Orthorhombic CuSnAl from first principles

This crystal was built from CuInAl (Fmmm; itself made from Al2Cu by substitution) by replacing In by Sn.

Method
Structure relaxed by PBEsol in the program VASP. Relaxed separately: the machine-learned potential PET-MAD-S 1.6 and PBE (GPAW).

Computing times, on virtual CPUs of a shared server
Method | k-points | One run
PBEsol (VASP) | 10×10×10 | not given
PBE (GPAW) | 10×10×10 | 3.7 min on 8 CPUs
r2SCAN+rVV10 (VASP) | 10×10×10 | not given
PET-MAD-S 1.6 | n/a | under 1 s on 1 CPU
One run is the wall time to compute the 6-atom cell from scratch, at fixed geometry with those k-points, plus any analysis of its bands, orbitals and charges, which differs between methods.

The density of states is a broadened average over interpolated bands, and can be 20% or more from the value at the Fermi level itself.

Structure
data_CuSnAl
_symmetry_space_group_name_H-M 'Fmmm'
_symmetry_Int_Tables_number 69
_cell_length_a 5.213
_cell_length_b 8.939
_cell_length_c 8.969
_cell_angle_alpha 90
_cell_angle_beta 90
_cell_angle_gamma 90
loop_
_atom_site_label
_atom_site_fract_x
_atom_site_fract_y
_atom_site_fract_z
Al1 0 0 0.1616
Cu1 0.25 0.25 0.25
Sn1 0 0.3393 0

Stability
At 0 K, local-orbital LDA in the program CP2K finds no imaginary vibration at the zone centre, though PET-MAD-S 1.6 finds a vibration that is very soft or unstable.

Properties
Property | Method and value
Formation energy (eV/atom) | PBEsol gives −0.001, PET-MAD-S 1.6 gives 0.119, PBE gives 0.036
Volume per atom (Å³) | PBEsol gives 17.41, PET-MAD-S 1.6 gives 17.47, PBE gives 18.21
Bulk modulus (GPa) | PET-MAD-S 1.6 gives 87
Density of states at E_F (states/eV per atom) | PBEsol gives 0.38, PBE gives 0.39
Highest phonon at Γ (cm⁻¹) | PET-MAD-S 1.6 gives 233

It has no band gap in PBEsol.